Relaxed structures: K3ClBr2

In K3ClBr2 at 0.5 GPa, every K atom was replaced by Na or Rb. Each began in the structure of K3ClBr2, and the atoms and the lattice relaxed at 0.5 GPa within its symmetry.

K3ClBr2 (P-3m1), at 0.5 GPa, relaxed in LDA (VASP):
{"group": "P-3m1", "cell": {"a": 4.406, "c": 10.812}, "sites": [["Br", "2d", "1/3", "2/3", 0.8275], ["Cl", "1b", 0, 0, 0.5], ["K", "1a", 0, 0, 0], ["K", "2d", "1/3", "2/3", 0.3448]]}

K3ClBr2 (P-3m1), at 0.5 GPa, relaxed in MS2 (VASP):
{"group": "P-3m1", "cell": {"a": 4.563, "c": 11.192}, "sites": [["Br", "2d", "1/3", "2/3", 0.8278], ["Cl", "1b", 0, 0, 0.5], ["K", "1a", 0, 0, 0], ["K", "2d", "1/3", "2/3", 0.3442]]}

Na3ClBr2 (P-3m1), at 0.5 GPa, relaxed in r2SCAN (our DFT code):
{"group": "P-3m1", "cell": {"a": 4.1, "c": 10.04}, "sites": [["Br", "2d", "1/3", "2/3", 0.8276], ["Cl", "1b", 0, 0, 0.5], ["Na", "1a", 0, 0, 0], ["Na", "2d", "1/3", "2/3", 0.3448]]}

Na3ClBr2 (P-3m1), at 0.5 GPa, relaxed in PBEsol (our DFT code):
{"group": "P-3m1", "cell": {"a": 4.086, "c": 10.015}, "sites": [["Br", "2d", "1/3", "2/3", 0.8276], ["Cl", "1b", 0, 0, 0.5], ["Na", "1a", 0, 0, 0], ["Na", "2d", "1/3", "2/3", 0.3448]]}

Na3ClBr2 (P-3m1), at 0.5 GPa, relaxed in LDA (VASP):
{"group": "P-3m1", "cell": {"a": 3.993, "c": 9.78}, "sites": [["Br", "2d", "1/3", "2/3", 0.8273], ["Cl", "1b", 0, 0, 0.5], ["Na", "1a", 0, 0, 0], ["Na", "2d", "1/3", "2/3", 0.3454]]}

Rb3ClBr2 (P-3m1), at 0.5 GPa, relaxed in r2SCAN (our DFT code):
{"group": "P-3m1", "cell": {"a": 4.772, "c": 11.697}, "sites": [["Br", "2d", "1/3", "2/3", 0.8278], ["Cl", "1b", 0, 0, 0.5], ["Rb", "1a", 0, 0, 0], ["Rb", "2d", "1/3", "2/3", 0.3442]]}

Rb3ClBr2 (P-3m1), at 0.5 GPa, relaxed in PBEsol (our DFT code):
{"group": "P-3m1", "cell": {"a": 4.714, "c": 11.575}, "sites": [["Br", "2d", "1/3", "2/3", 0.828], ["Cl", "1b", 0, 0, 0.5], ["Rb", "1a", 0, 0, 0], ["Rb", "2d", "1/3", "2/3", 0.344]]}

Rb3ClBr2 (P-3m1), at 0.5 GPa, relaxed in LDA (VASP):
{"group": "P-3m1", "cell": {"a": 4.61, "c": 11.314}, "sites": [["Br", "2d", "1/3", "2/3", 0.8276], ["Cl", "1b", 0, 0, 0.5], ["Rb", "1a", 0, 0, 0], ["Rb", "2d", "1/3", "2/3", 0.3447]]}

Rb3ClBr2 (P-3m1), at 0.5 GPa, relaxed in MS2 (VASP):
{"group": "P-3m1", "cell": {"a": 4.779, "c": 11.726}, "sites": [["Br", "2d", "1/3", "2/3", 0.8279], ["Cl", "1b", 0, 0, 0.5], ["Rb", "1a", 0, 0, 0], ["Rb", "2d", "1/3", "2/3", 0.344]]}
